Relaxed structures: SnSi3CGe3

In SnSi3CGe3, one Ge atom in 12 (site 3 of 6) was replaced by P or Bi. All runs used one cell of 32 atoms, in which the atoms and the lattice relaxed.

SnSi3CGe3 (Pm), relaxed in r2SCAN:
{"group": "Pm", "cell": {"a": 7.7, "b": 3.809, "c": 11.419, "beta": 109.38}, "sites": [["C", "1a", 0.2781, 0, 0.6258], ["C", "1b", 0.9301, 0.5, 0.3714], ["Ge", "1a", 0.0548, 0, 0.1329], ["Ge", "1a", 0.5778, 0, 0.1415], ["Ge", "1a", 0.8304, 0, 0.6054], ["Ge", "1b", 0.1974, 0.5, 0.8744], ["Ge", "1b", 0.4495, 0.5, 0.3805], ["Ge", "1b", 0.6841, 0.5, 0.879], ["Si", "1a", 0.1461, 0, 0.7399], ["Si", "1a", 0.3702, 0, 0.2529], ["Si", "1a", 0.8896, 0, 0.2803], ["Si", "1b", 0.5088, 0.5, 0.0114], ["Si", "1b", 0.7794, 0.5, 0.4749], ["Si", "1b", 0.9991, 0.5, 0.9994], ["Sn", "1a", 0.5835, 0, 0.7206], ["Sn", "1b", 0.2209, 0.5, 0.5097]]}

SnSi3CGe3 (Pm), relaxed in PBEsol:
{"group": "Pm", "cell": {"a": 7.696, "b": 3.791, "c": 11.391, "beta": 109.38}, "sites": [["C", "1a", 0.9308, 0, 0.3699], ["C", "1b", 0.2765, 0.5, 0.6247], ["Ge", "1a", 0.1987, 0, 0.8749], ["Ge", "1a", 0.4501, 0, 0.3816], ["Ge", "1a", 0.684, 0, 0.8789], ["Ge", "1b", 0.0522, 0.5, 0.1335], ["Ge", "1b", 0.5801, 0.5, 0.1437], ["Ge", "1b", 0.8315, 0.5, 0.6051], ["Si", "1a", 0.5096, 0, 0.0126], ["Si", "1a", 0.7804, 0, 0.4736], ["Si", "1a", 0.9996, 0, 0.9991], ["Si", "1b", 0.1468, 0.5, 0.7401], ["Si", "1b", 0.3686, 0.5, 0.2526], ["Si", "1b", 0.8915, 0.5, 0.2837], ["Sn", "1a", 0.2192, 0, 0.5091], ["Sn", "1b", 0.5806, 0.5, 0.717]]}

SnSi3CGe3 (Pm), relaxed in HSE06:
{"group": "Pm", "cell": {"a": 7.698, "b": 3.808, "c": 11.411, "beta": 109.39}, "sites": [["C", "1a", 0.9319, 0, 0.3727], ["C", "1b", 0.278, 0.5, 0.6251], ["Ge", "1a", 0.1982, 0, 0.8745], ["Ge", "1a", 0.4494, 0, 0.3811], ["Ge", "1a", 0.6828, 0, 0.8774], ["Ge", "1b", 0.0547, 0.5, 0.1322], ["Ge", "1b", 0.5774, 0.5, 0.1417], ["Ge", "1b", 0.83, 0.5, 0.6059], ["Si", "1a", 0.5099, 0, 0.0116], ["Si", "1a", 0.7798, 0, 0.4751], ["Si", "1a", 0.9981, 0, 0.9985], ["Si", "1b", 0.1466, 0.5, 0.7396], ["Si", "1b", 0.3699, 0.5, 0.2533], ["Si", "1b", 0.8898, 0.5, 0.2799], ["Sn", "1a", 0.2212, 0, 0.5106], ["Sn", "1b", 0.5823, 0.5, 0.7208]]}

P substituting for Ge (site 3 of 6) in SnSi3CGe3 (Pm), 1 in 12, relaxed in r2SCAN:
32
Lattice="0 -7.6403 0 7.7267 0 0.0214 -3.8321 3.8202 10.6081" pbc="T T T"
Si 7.715 -3.807 0.04
Si 7.715 -0.013 0.04
Si 3.895 -3.796 0.1
Si 3.895 -0.025 0.1
Ge -0.099 -5.73 1.42
Ge 3.931 -5.73 1.466
Ge -0.073 -1.91 1.478
Ge 3.935 -1.91 1.517
Si 1.903 -5.73 2.663
Si 1.934 -1.91 2.75
Si 5.781 -5.73 3.004
Si 5.777 -1.91 3.043
C 5.739 -3.891 3.957
C 5.739 0.071 3.957
Ge 2.027 -3.86 4.081
Ge 2.027 0.04 4.081
Si 4.218 -3.866 5.083
Si 4.218 0.045 5.083
Sn -0.264 -3.826 5.393
Sn -0.264 0.006 5.393
Ge 4.107 -1.91 6.449
P 4.147 1.91 6.448
C -0.253 -1.91 6.627
C -0.284 1.91 6.612
Sn 1.745 -1.91 7.649
Sn 1.732 1.91 7.619
Si -1.719 1.91 7.817
Si -1.7 -1.91 7.854
Ge -1.85 -3.828 9.27
Ge 1.942 -3.83 9.308
Ge -1.85 0.008 9.27
Ge 1.942 0.01 9.308

P substituting for Ge (site 3 of 6) in SnSi3CGe3 (Pm), 1 in 12, relaxed in PBEsol:
32
Lattice="0 -7.6083 0 7.7299 0 0.0237 -3.8304 3.8041 10.5642" pbc="T T T"
Si 7.718 -3.785 0.04
Si 7.718 -0.019 0.04
Si 3.9 -3.774 0.105
Si 3.9 -0.031 0.105
Ge -0.116 -5.706 1.414
Ge 3.942 -5.706 1.471
Ge -0.085 -1.902 1.489
Ge 3.943 -1.902 1.536
Si 1.896 -5.706 2.644
Si 1.93 -1.902 2.752
Si 5.785 -5.706 3.012
Si 5.778 -1.902 3.063
C 5.749 -3.861 3.93
C 5.749 0.057 3.93
Ge 2.029 -3.851 4.085
Ge 2.029 0.047 4.085
Si 4.231 -3.851 5.058
Si 4.231 0.046 5.058
Sn -0.275 -3.808 5.367
Sn -0.275 0.003 5.367
Ge 4.113 -1.902 6.427
P 4.167 1.902 6.421
C -0.256 -1.902 6.593
C -0.29 1.902 6.571
Sn 1.736 1.902 7.53
Sn 1.738 -1.902 7.596
Si -1.695 -1.902 7.826
Si -1.712 1.902 7.787
Ge -1.845 -3.813 9.239
Ge -1.845 0.009 9.239
Ge 1.947 -3.829 9.263
Ge 1.947 0.025 9.263

P substituting for Ge (site 3 of 6) in SnSi3CGe3 (Pm), 1 in 12, relaxed in HSE06:
32
Lattice="0 -7.6285 0 7.7238 0 0.0228 -3.8288 3.8143 10.601" pbc="T T T"
Si 7.711 -3.799 0.037
Si 7.711 -0.015 0.037
Si 3.896 -3.788 0.102
Si 3.896 -0.027 0.102
Ge -0.103 -5.721 1.418
Ge 3.934 -5.721 1.471
Ge -0.076 -1.907 1.481
Ge 3.934 -1.907 1.525
Si 1.901 -5.721 2.66
Si 1.931 -1.907 2.754
Si 5.781 -5.721 3.013
Si 5.774 -1.907 3.055
C 5.745 -3.876 3.963
C 5.745 0.062 3.963
Ge 2.023 -3.857 4.087
Ge 2.023 0.042 4.087
Si 4.219 -3.86 5.08
Si 4.219 0.046 5.08
Sn -0.269 -3.819 5.393
Sn -0.269 0.005 5.393
Ge 4.103 -1.907 6.449
P 4.148 1.907 6.443
C -0.249 -1.907 6.616
C -0.279 1.907 6.599
Sn 1.737 -1.907 7.638
Sn 1.73 1.907 7.597
Si -1.694 -1.907 7.845
Si -1.712 1.907 7.805
Ge -1.845 -3.822 9.263
Ge 1.941 -3.828 9.293
Ge -1.845 0.008 9.263
Ge 1.941 0.014 9.293

Bi substituting for Ge (site 3 of 6) in SnSi3CGe3 (Pm), 1 in 12, relaxed in r2SCAN:
32
Lattice="0 -7.7567 0 7.7502 0 0.0174 -3.85 3.8783 10.7613" pbc="T T T"
Si 3.914 -3.906 0.178
Si 3.914 0.028 0.178
Ge -0.072 -5.817 1.429
Ge -0.109 -1.939 1.393
Ge 3.946 -1.939 1.516
Ge 3.979 -5.817 1.59
Si 1.916 -5.817 2.735
Si 1.877 -1.939 2.664
Si 5.821 -1.939 3.032
Si 5.874 -5.817 3.092
C 5.807 -3.751 3.966
C 5.807 -0.127 3.966
Ge 2.001 -3.85 4.055
Ge 2.001 -0.029 4.055
Si 4.224 -3.678 4.996
Si 4.224 -0.2 4.996
Sn -0.263 -3.857 5.474
Sn -0.263 -0.022 5.474
Bi 4.027 1.939 6.506
Ge 4.099 -1.939 6.576
C -0.249 -1.939 6.737
C -0.298 1.939 6.717
Sn 1.732 -1.939 7.77
Sn 1.548 1.939 7.936
Si -1.694 -1.939 7.967
Si -1.62 1.939 8.071
Ge -1.811 -3.848 9.441
Ge -1.811 -0.03 9.441
Ge 1.912 -3.823 9.489
Ge 1.912 -0.055 9.489
Si -3.847 -3.874 10.757
Si -3.847 -0.004 10.757

Bi substituting for Ge (site 3 of 6) in SnSi3CGe3 (Pm), 1 in 12, relaxed in PBEsol:
32
Lattice="0 -7.718 0 7.7503 0 0.022 -3.8436 3.859 10.7098" pbc="T T T"
Si 3.923 -3.892 0.19
Si 3.923 0.033 0.19
Ge -0.088 -5.788 1.43
Ge -0.124 -1.929 1.385
Ge 3.957 -1.929 1.529
Ge 3.975 -5.788 1.611
Si 1.901 -5.788 2.73
Si 1.871 -1.929 2.651
Si 5.829 -1.929 3.042
Si 5.87 -5.788 3.096
C 5.829 -3.802 3.933
C 5.829 -0.057 3.933
Ge 2.003 -3.83 4.055
Ge 2.003 -0.029 4.055
Si 4.242 -3.674 4.958
Si 4.242 -0.185 4.958
Sn -0.267 -3.85 5.452
Sn -0.267 -0.009 5.452
Ge 4.129 -1.929 6.535
Bi 4.014 1.929 6.497
C -0.255 -1.929 6.683
C -0.308 1.929 6.681
Sn 1.737 -1.929 7.677
Si -1.679 -1.929 7.932
Sn 1.523 1.929 7.905
Si -1.618 1.929 8.041
Ge -1.796 -3.826 9.407
Ge 1.918 -3.783 9.435
Ge 1.918 -0.076 9.435
Ge -1.796 -0.033 9.407
Si 3.91 -3.85 10.721
Si 3.91 -0.009 10.721

Bi substituting for Ge (site 3 of 6) in SnSi3CGe3 (Pm), 1 in 12, relaxed in HSE06:
32
Lattice="0 -7.7422 0 7.7418 0 0.0211 -3.8407 3.8711 10.7463" pbc="T T T"
Si 3.913 -3.898 0.183
Si 3.913 0.027 0.183
Ge -0.08 -5.807 1.432
Ge -0.117 -1.936 1.396
Ge 3.947 -1.936 1.526
Ge 3.976 -5.807 1.596
Si 1.91 -5.807 2.733
Si 1.873 -1.936 2.664
Si 5.864 -5.807 3.106
Si 5.815 -1.936 3.052
C 5.814 -3.781 3.966
C 5.814 -0.09 3.966
Ge 1.998 -3.843 4.058
Ge 1.998 -0.028 4.058
Si 4.227 -3.679 4.987
Si 4.227 -0.192 4.987
Sn -0.264 -3.856 5.472
Sn -0.264 -0.015 5.472
Bi 4.027 1.936 6.497
Ge 4.102 -1.936 6.564
C -0.244 -1.936 6.717
C -0.289 1.936 6.706
Sn 1.728 -1.936 7.745
Sn 1.55 1.936 7.917
Si -1.683 -1.936 7.951
Si -1.616 1.936 8.052
Ge -1.802 -3.841 9.428
Ge -1.802 -0.03 9.428
Ge 1.913 -3.814 9.468
Ge 1.913 -0.057 9.468
Si 3.901 -3.866 10.761
Si 3.901 -0.005 10.761
